Relaxed structures: CrAl3

In CrAl3, one Cr atom in 8 was replaced by Mn, Mo or W. All runs used one cell of 32 atoms, in which the atoms and the lattice relaxed.

CrAl3 (I4/mmm), spin-polarized, relaxed in HISS:
{"group": "I4/mmm", "cell": {"a": 3.9, "c": 8.099}, "sites": [["Al", "2b", 0, 0, 0.5], ["Al", "4d", 0, 0.5, 0.25], ["Cr", "2a", 0, 0, 0]]}

Mn substituting for Cr in CrAl3 (I4/mmm), 1 in 8, spin-polarized, relaxed in r2SCAN:
{"group": "I4/mmm", "cell": {"a": 7.64, "c": 16.047}, "sites": [["Al", "4d", 0, 0.5, 0.25], ["Al", "4e", 0, 0, 0.2501], ["Al", "8h", 0.2498, 0.2498, 0.5], ["Al", "16n", 0, 0.2502, 0.3752], ["Al", "16n", 0, 0.2505, 0.1249], ["Cr", "2b", 0, 0, 0.5], ["Cr", "4c", 0, 0.5, 0], ["Cr", "8f", 0.25, 0.25, 0.25], ["Mn", "2a", 0, 0, 0]]}

Mn substituting for Cr in CrAl3 (I4/mmm), 1 in 8, spin-polarized, relaxed in PBEsol:
{"group": "I4/mmm", "cell": {"a": 7.527, "c": 15.947}, "sites": [["Al", "4d", 0, 0.5, 0.25], ["Al", "4e", 0, 0, 0.2503], ["Al", "8h", 0.2495, 0.2495, 0], ["Al", "16n", 0, 0.2501, 0.3752], ["Al", "16n", 0, 0.2504, 0.1252], ["Cr", "2b", 0, 0, 0.5], ["Cr", "4c", 0, 0.5, 0], ["Cr", "8f", 0.25, 0.25, 0.25], ["Mn", "2a", 0, 0, 0]]}

Mn substituting for Cr in CrAl3 (I4/mmm), 1 in 8, spin-polarized, relaxed in r2SCAN+rVV10:
{"group": "I4/mmm", "cell": {"a": 7.626, "c": 16.019}, "sites": [["Al", "4d", 0, 0.5, 0.25], ["Al", "4e", 0, 0, 0.2501], ["Al", "8h", 0.2498, 0.2498, 0.5], ["Al", "16n", 0, 0.2502, 0.3752], ["Al", "16n", 0, 0.2505, 0.1249], ["Cr", "2b", 0, 0, 0.5], ["Cr", "4c", 0, 0.5, 0], ["Cr", "8f", 0.25, 0.25, 0.25], ["Mn", "2a", 0, 0, 0]]}

Mn substituting for Cr in CrAl3 (I4/mmm), 1 in 8, spin-polarized, relaxed in HISS:
{"group": "I4/mmm", "cell": {"a": 7.804, "c": 16.16}, "sites": [["Al", "4d", 0, 0.5, 0.25], ["Al", "4e", 0, 0, 0.2499], ["Al", "8h", 0.2484, 0.2484, 0.5], ["Al", "16n", 0, 0.2499, 0.375], ["Al", "16n", 0, 0.2509, 0.125], ["Cr", "2b", 0, 0, 0.5], ["Cr", "4c", 0, 0.5, 0], ["Cr", "8f", 0.25, 0.25, 0.25], ["Mn", "2a", 0, 0, 0]]}

Mn substituting for Cr in CrAl3 (I4/mmm), 1 in 8, spin-polarized, relaxed in HSE06:
{"group": "I4/mmm", "cell": {"a": 7.758, "c": 16.186}, "sites": [["Al", "4d", 0, 0.5, 0.25], ["Al", "4e", 0, 0, 0.2499], ["Al", "8h", 0.2486, 0.2486, 0.5], ["Al", "16n", 0, 0.2499, 0.375], ["Al", "16n", 0, 0.2509, 0.125], ["Cr", "2b", 0, 0, 0.5], ["Cr", "4c", 0, 0.5, 0], ["Cr", "8f", 0.25, 0.25, 0.25], ["Mn", "2a", 0, 0, 0]]}

Mo substituting for Cr in CrAl3 (I4/mmm), 1 in 8, spin-polarized, relaxed in r2SCAN:
{"group": "I4/mmm", "cell": {"a": 7.635, "c": 16.171}, "sites": [["Al", "4d", 0, 0.5, 0.25], ["Al", "4e", 0, 0, 0.2513], ["Al", "8h", 0.2493, 0.2493, 0.5], ["Al", "16n", 0, 0.2494, 0.1257], ["Al", "16n", 0, 0.2507, 0.3747], ["Cr", "2b", 0, 0, 0.5], ["Cr", "4c", 0, 0.5, 0], ["Cr", "8f", 0.25, 0.25, 0.25], ["Mo", "2a", 0, 0, 0]]}

Mo substituting for Cr in CrAl3 (I4/mmm), 1 in 8, spin-polarized, relaxed in PBEsol:
{"group": "I4/mmm", "cell": {"a": 7.53, "c": 16.076}, "sites": [["Al", "4d", 0, 0.5, 0.25], ["Al", "4e", 0, 0, 0.2506], ["Al", "8h", 0.2466, 0.2466, 0.5], ["Al", "16n", 0, 0.2497, 0.3743], ["Al", "16n", 0, 0.2508, 0.1267], ["Cr", "2b", 0, 0, 0.5], ["Cr", "4c", 0, 0.5, 0], ["Cr", "8f", 0.25, 0.25, 0.25], ["Mo", "2a", 0, 0, 0]]}

Mo substituting for Cr in CrAl3 (I4/mmm), 1 in 8, spin-polarized, relaxed in r2SCAN+rVV10:
{"group": "I4/mmm", "cell": {"a": 7.621, "c": 16.143}, "sites": [["Al", "4d", 0, 0.5, 0.25], ["Al", "4e", 0, 0, 0.2513], ["Al", "8h", 0.2492, 0.2492, 0.5], ["Al", "16n", 0, 0.2495, 0.1258], ["Al", "16n", 0, 0.2506, 0.3747], ["Cr", "2b", 0, 0, 0.5], ["Cr", "4c", 0, 0.5, 0], ["Cr", "8f", 0.25, 0.25, 0.25], ["Mo", "2a", 0, 0, 0]]}

Mo substituting for Cr in CrAl3 (I4/mmm), 1 in 8, spin-polarized, relaxed in HISS:
{"group": "I4/mmm", "cell": {"a": 7.755, "c": 16.289}, "sites": [["Al", "4d", 0, 0.5, 0.25], ["Al", "4e", 0, 0, 0.2537], ["Al", "8h", 0.2478, 0.2478, 0], ["Al", "16n", 0, 0.2465, 0.1252], ["Al", "16n", 0, 0.2525, 0.3753], ["Cr", "2b", 0, 0, 0.5], ["Cr", "4c", 0, 0.5, 0], ["Cr", "8f", 0.25, 0.25, 0.25], ["Mo", "2a", 0, 0, 0]]}

Mo substituting for Cr in CrAl3 (I4/mmm), 1 in 8, spin-polarized, relaxed in HSE06:
{"group": "I4/mmm", "cell": {"a": 7.729, "c": 16.297}, "sites": [["Al", "4d", 0, 0.5, 0.25], ["Al", "4e", 0, 0, 0.253], ["Al", "8h", 0.2486, 0.2486, 0], ["Al", "16n", 0, 0.2473, 0.1254], ["Al", "16n", 0, 0.252, 0.3751], ["Cr", "2b", 0, 0, 0.5], ["Cr", "4c", 0, 0.5, 0], ["Cr", "8f", 0.25, 0.25, 0.25], ["Mo", "2a", 0, 0, 0]]}

W substituting for Cr in CrAl3 (I4/mmm), 1 in 8, spin-polarized, relaxed in r2SCAN:
{"group": "I4/mmm", "cell": {"a": 7.633, "c": 16.173}, "sites": [["Al", "4d", 0, 0.5, 0.25], ["Al", "4e", 0, 0, 0.2517], ["Al", "8h", 0.2492, 0.2492, 0.5], ["Al", "16n", 0, 0.249, 0.1258], ["Al", "16n", 0, 0.2508, 0.3746], ["Cr", "2b", 0, 0, 0.5], ["Cr", "4c", 0, 0.5, 0], ["Cr", "8f", 0.25, 0.25, 0.25], ["W", "2a", 0, 0, 0]]}

W substituting for Cr in CrAl3 (I4/mmm), 1 in 8, spin-polarized, relaxed in PBEsol:
{"group": "I4/mmm", "cell": {"a": 7.53, "c": 16.078}, "sites": [["Al", "4d", 0, 0.5, 0.25], ["Al", "4e", 0, 0, 0.2508], ["Al", "8h", 0.2463, 0.2463, 0.5], ["Al", "16n", 0, 0.2499, 0.3743], ["Al", "16n", 0, 0.2507, 0.1268], ["Cr", "2b", 0, 0, 0.5], ["Cr", "4c", 0, 0.5, 0], ["Cr", "8f", 0.25, 0.25, 0.25], ["W", "2a", 0, 0, 0]]}

W substituting for Cr in CrAl3 (I4/mmm), 1 in 8, spin-polarized, relaxed in r2SCAN+rVV10:
{"group": "I4/mmm", "cell": {"a": 7.619, "c": 16.143}, "sites": [["Al", "4d", 0, 0.5, 0.25], ["Al", "4e", 0, 0, 0.2516], ["Al", "8h", 0.2491, 0.2491, 0.5], ["Al", "16n", 0, 0.2491, 0.1258], ["Al", "16n", 0, 0.2507, 0.3746], ["Cr", "2b", 0, 0, 0.5], ["Cr", "4c", 0, 0.5, 0], ["Cr", "8f", 0.25, 0.25, 0.25], ["W", "2a", 0, 0, 0]]}

W substituting for Cr in CrAl3 (I4/mmm), 1 in 8, spin-polarized, relaxed in HISS:
{"group": "I4/mmm", "cell": {"a": 7.753, "c": 16.294}, "sites": [["Al", "4d", 0, 0.5, 0.25], ["Al", "4e", 0, 0, 0.2541], ["Al", "8h", 0.2478, 0.2478, 0], ["Al", "16n", 0, 0.2461, 0.1252], ["Al", "16n", 0, 0.2528, 0.3752], ["Cr", "2b", 0, 0, 0.5], ["Cr", "4c", 0, 0.5, 0], ["Cr", "8f", 0.25, 0.25, 0.25], ["W", "2a", 0, 0, 0]]}

W substituting for Cr in CrAl3 (I4/mmm), 1 in 8, spin-polarized, relaxed in HSE06:
{"group": "I4/mmm", "cell": {"a": 7.728, "c": 16.303}, "sites": [["Al", "4d", 0, 0.5, 0.25], ["Al", "4e", 0, 0, 0.2533], ["Al", "8h", 0.2487, 0.2487, 0], ["Al", "16n", 0, 0.247, 0.1253], ["Al", "16n", 0, 0.2522, 0.3751], ["Cr", "2b", 0, 0, 0.5], ["Cr", "4c", 0, 0.5, 0], ["Cr", "8f", 0.25, 0.25, 0.25], ["W", "2a", 0, 0, 0]]}
